Relaxed structures: KCr3S5

One point defect at a time was put into KCr3S5: S vacancy (site 4 of 5); Cr vacancy (site 4 of 4). The perfect cell has 36 atoms. Its lattice was held, and the atoms relaxed.

KCr3S5 (C2/m), spin-polarized, not the ground state, relaxed in PBEsol:
{"group": "C2/m", "cell": {"a": 18.969, "b": 3.477, "c": 12.033, "beta": 123.27}, "sites": [["Cr", "2a", 0, 0, 0], ["Cr", "2c", 0, 0, 0.5], ["Cr", "4i", 0.0216, 0.5, 0.2751], ["Cr", "4i", 0.1638, 0.5, 0.8877], ["K", "4i", 0.2465, 0, 0.3267], ["S", "4i", 0.0727, 0, 0.8891], ["S", "4i", 0.0734, 0.5, 0.6523], ["S", "4i", 0.0833, 0.5, 0.1521], ["S", "4i", 0.0965, 0, 0.4253], ["S", "4i", 0.244, 0, 0.8831]]}

KCr3S5 (C2/m), spin-polarized, not the ground state, relaxed in r2SCAN+rVV10:
{"group": "C2/m", "cell": {"a": 19.199, "b": 3.508, "c": 12.141, "beta": 123.2}, "sites": [["Cr", "2a", 0, 0, 0], ["Cr", "2c", 0, 0, 0.5], ["Cr", "4i", 0.0221, 0.5, 0.2754], ["Cr", "4i", 0.1644, 0.5, 0.8886], ["K", "4i", 0.2468, 0, 0.328], ["S", "4i", 0.0724, 0, 0.8884], ["S", "4i", 0.0731, 0.5, 0.6521], ["S", "4i", 0.0844, 0.5, 0.1532], ["S", "4i", 0.0984, 0, 0.4268], ["S", "4i", 0.2442, 0, 0.8821]]}

A neutral S vacancy (site 4 of 5) in KCr3S5 (C2/m), 36-atom cell, spin-polarized, not the ground state, relaxed in r2SCAN:
35
Lattice="0 -7.0459 0 9.6946 -1.7615 -0.001 2.987 1.7615 10.1912" pbc="T T T"
Cr 0.066 -6.955 0.127
Cr 0.067 -3.614 0.13
Cr 5.768 -7.047 1.115
S 7.558 -5.288 1.128
Cr 5.763 -3.523 1.118
S 7.556 -1.759 1.124
S 4.188 -5.284 1.182
S 4.194 -1.763 1.186
S 0.592 -1.761 1.537
S 0.644 -5.278 1.723
Cr 8.256 -7.045 2.833
Cr 8.257 -3.522 2.796
K 2.673 -3.501 3.343
K 2.661 -0.02 3.339
S 5.947 -7.046 3.532
S 5.961 -3.522 3.528
S 8.7 -5.273 4.345
S 8.704 -1.772 4.346
Cr 6.311 -5.294 5.096
Cr 6.313 -1.751 5.097
S 3.903 -5.281 5.83
S 3.904 -1.764 5.833
S 6.675 -3.523 6.641
S 6.874 0.001 6.61
K 10.083 -7.027 6.827
K 10.012 -3.559 6.813
Cr 4.466 0.001 7.304
Cr 4.377 -3.523 7.38
S 12.065 -5.278 8.661
S 5.087 -5.312 9.029
S 8.478 -5.28 8.976
Cr 6.904 -3.522 9.042
S 8.517 -1.768 8.968
S 5.084 -1.733 9.027
Cr 6.896 0 9.03

A neutral S vacancy (site 4 of 5) in KCr3S5 (C2/m), 36-atom cell, spin-polarized, not the ground state, relaxed in PBEsol:
35
Lattice="0.0001 -6.953 0.0002 9.4844 -1.7384 -0.0189 2.9034 1.7379 10.0554" pbc="T T T"
Cr 0.066 -6.869 0.111
Cr 0.066 -3.559 0.11
Cr 5.653 -6.948 1.1
S 4.082 -5.213 1.138
S 7.388 -5.216 1.093
Cr 5.651 -3.482 1.1
S 4.097 -1.741 1.146
S 7.386 -1.737 1.09
S 0.575 -1.738 1.51
S 0.608 -5.214 1.64
Cr 8.049 -3.475 2.737
Cr 8.05 -6.954 2.759
K 2.602 -3.461 3.301
K 2.6 -0.016 3.293
S 5.786 -6.953 3.467
S 5.788 -3.477 3.47
S 8.489 -5.211 4.265
S 8.49 -1.742 4.268
Cr 6.168 -5.218 5.007
Cr 6.169 -1.735 5.007
S 3.812 -5.223 5.795
S 3.812 -1.73 5.799
S 6.545 -3.477 6.537
S 6.586 0 6.531
K 9.85 -6.934 6.716
K 9.819 -3.503 6.702
Cr 4.303 -3.477 7.305
Cr 4.385 0.001 7.268
S 11.799 -5.214 8.551
S 8.306 -5.207 8.844
S 8.336 -1.747 8.835
S 4.978 -5.256 8.917
Cr 6.744 -3.475 8.884
S 4.975 -1.699 8.912
Cr 6.773 -0.003 8.909

A neutral S vacancy (site 4 of 5) in KCr3S5 (C2/m), 36-atom cell, spin-polarized, not the ground state, relaxed in r2SCAN+rVV10:
35
Lattice="0 -7.0153 0 9.5997 -1.7538 -0.0037 2.955 1.7538 10.1571" pbc="T T T"
Cr 0.061 -6.932 0.118
Cr 0.062 -3.59 0.121
Cr 5.702 -7.016 1.113
S 7.479 -5.264 1.128
Cr 5.697 -3.507 1.118
S 7.477 -1.752 1.124
S 4.122 -5.261 1.181
S 4.128 -1.755 1.183
S 0.603 -1.753 1.531
S 0.65 -5.255 1.702
Cr 8.182 -7.015 2.823
Cr 8.184 -3.507 2.79
K 2.625 -3.484 3.348
K 2.61 -0.02 3.345
S 5.872 -7.015 3.521
S 5.887 -3.507 3.518
S 8.639 -5.251 4.334
S 8.641 -1.765 4.336
Cr 6.248 -5.271 5.08
Cr 6.249 -1.743 5.081
S 3.84 -5.257 5.803
S 3.84 -1.757 5.807
S 6.625 -3.508 6.617
S 6.817 0.001 6.587
K 10.013 -7.004 6.791
K 9.947 -3.537 6.78
Cr 4.398 0.001 7.28
Cr 4.324 -3.508 7.351
S 11.926 -5.256 8.629
S 8.414 -5.257 8.941
S 8.456 -1.76 8.935
S 5.037 -5.288 8.993
Cr 6.841 -3.506 9.007
S 5.035 -1.726 8.99
Cr 6.834 -0.001 8.993

A neutral Cr vacancy (site 4 of 4) in KCr3S5 (C2/m), 36-atom cell, spin-polarized, not the ground state, relaxed in r2SCAN:
35
Lattice="0 -7.0459 0 9.6946 -1.7615 -0.001 2.987 1.7615 10.1912" pbc="T T T"
Cr 5.733 -7.063 1.127
S 7.532 -5.294 1.131
Cr 5.729 -3.507 1.149
S 7.534 -1.754 1.132
S 4.145 -1.76 1.176
S 4.192 -5.287 1.271
S 0.569 -5.289 1.508
S 0.585 -1.757 1.519
Cr 8.27 -7.047 2.801
Cr 8.279 -3.524 2.808
K 2.543 -3.517 3.291
K 2.573 -0.006 3.347
S 5.981 -7.052 3.568
S 6.024 -3.517 3.569
S 8.755 -5.276 4.308
S 8.762 -1.772 4.309
Cr 6.294 -5.322 5.174
Cr 6.299 -1.723 5.179
S 4.055 -5.197 5.774
S 4.061 -1.841 5.78
S 6.991 0.002 6.596
S 6.769 -3.524 6.676
K 10.114 -7.049 6.88
K 10.009 -3.529 6.904
Cr 4.455 -3.521 7.339
S 12.109 -5.279 8.574
S 12.046 -1.765 8.746
S 8.425 -5.3 9.011
S 8.445 -1.748 9.025
Cr 6.748 0.004 8.968
S 5.155 -5.221 9.075
S 5.158 -1.821 9.077
Cr 6.842 -3.525 9.156
Cr 2.983 -1.742 10.141
Cr 2.984 1.741 10.134

A neutral Cr vacancy (site 4 of 4) in KCr3S5 (C2/m), 36-atom cell, spin-polarized, not the ground state, relaxed in PBEsol:
35
Lattice="0.0001 -6.953 0.0002 9.4844 -1.7384 -0.0189 2.9034 1.7379 10.0554" pbc="T T T"
Cr 5.618 -6.971 1.113
S 7.37 -5.226 1.093
Cr 5.617 -3.461 1.133
S 4.053 -1.737 1.13
S 7.375 -1.73 1.094
S 4.1 -5.218 1.22
S 0.554 -5.218 1.478
S 0.583 -1.735 1.488
Cr 8.08 -6.953 2.747
Cr 8.093 -3.477 2.751
K 2.514 -3.471 3.276
K 2.512 -0.004 3.312
S 5.824 -6.959 3.511
S 5.876 -3.472 3.514
S 8.519 -5.209 4.238
S 8.527 -1.745 4.237
Cr 6.102 -5.249 5.101
Cr 6.104 -1.705 5.105
S 3.932 -5.147 5.736
S 3.935 -1.801 5.74
S 6.825 0.001 6.502
S 6.67 -3.478 6.567
K 9.915 -6.962 6.778
K 9.841 -3.472 6.802
Cr 4.396 -3.474 7.241
S 11.872 -5.211 8.447
S 11.759 -1.742 8.619
Cr 6.578 0.001 8.821
S 5.026 -5.16 8.945
S 8.225 -5.225 8.881
S 5.029 -1.793 8.949
S 8.23 -1.729 8.894
Cr 6.629 -3.478 9.008
Cr 2.905 -1.71 9.994
Cr 2.908 1.709 9.986

A neutral Cr vacancy (site 4 of 4) in KCr3S5 (C2/m), 36-atom cell, spin-polarized, not the ground state, relaxed in r2SCAN+rVV10:
35
Lattice="0 -7.0153 0 9.5997 -1.7538 -0.0037 2.955 1.7538 10.1571" pbc="T T T"
Cr 5.669 -7.032 1.122
S 7.456 -5.271 1.129
Cr 5.664 -3.492 1.144
S 7.459 -1.746 1.131
S 4.082 -1.752 1.171
S 4.127 -5.264 1.266
S 0.583 -5.266 1.504
S 0.597 -1.75 1.514
Cr 8.195 -7.016 2.794
Cr 8.202 -3.509 2.8
K 2.515 -3.501 3.31
K 2.536 -0.006 3.359
S 5.905 -7.021 3.553
S 5.944 -3.502 3.557
S 8.686 -5.253 4.301
S 8.692 -1.764 4.301
Cr 6.223 -5.299 5.156
Cr 6.228 -1.715 5.161
S 3.983 -5.191 5.765
S 3.988 -1.817 5.772
S 6.71 -3.509 6.65
S 6.93 0.002 6.572
K 10.043 -7.021 6.821
K 9.937 -3.511 6.851
Cr 4.395 -3.506 7.313
S 11.967 -5.256 8.551
S 11.916 -1.757 8.706
Cr 6.689 0.005 8.931
S 8.368 -5.279 8.971
S 5.103 -5.2 9.035
S 5.106 -1.81 9.037
S 8.388 -1.739 8.987
Cr 6.785 -3.51 9.114
Cr 2.951 -1.733 10.107
Cr 2.952 1.732 10.1
